Crystal record: Fe7Co (C2/m)

The starting structure is that of Fe (Im-3m), with 1/8 of the Fe replaced by Co in one ordered arrangement.

We optimised the atoms and lattice with plane-wave PBE in VASP, keeping the symmetry. For comparison we relaxed it with the machine-learned potential MACE-MPA-0.

Computing times, on virtual CPUs of a shared server
Method | k-points | Work | Runs | Total CPU time
PBE (VASP) | 8×8×16 | 5 cells of 8 atoms, relaxed | 17 | 17 h
MACE-MPA-0 | n/a | 5 cells of 8 atoms, relaxed, some with phonons and elastic constants | 62 | 0.6 min
This crystal was computed as one of a series. A total includes any relaxation, mostly from another method's geometry, and further runs for band edges, spin states, other properties or references, whose cells and meshes can differ.

The density of states is a broadened average over interpolated bands, and can be 20% or more from the value at the Fermi level itself. The spins were started parallel, and another order may lie lower.

The crystal is monoclinic, C2/m (No. 12), with a = 4.917 Å, b = 16.091 Å, c = 2.462 Å, β = 109.5°. Its sites are Fe 2b (0, 1/2, 0), 8j (0.251, 0.1245, 0.498), 4g (0, 0.2497, 0); Co 2a (0, 0, 0).

Property | PBE | MACE-MPA-0
Formation energy (eV/atom) | −0.012 | −0.011
Spin moment per atom (μB) | 2.30 | n/a
Volume per atom (Å³) | 11.47 | 11.83
Bulk modulus (GPa) | n/a | 214
Density of states at E_F (states/eV per atom) | 0.79 | n/a

It has no band gap in PBE, and the states at the Fermi level are mainly Fe d.

At 0 K, MACE-MPA-0 finds no imaginary vibration in a supercell of 32 atoms.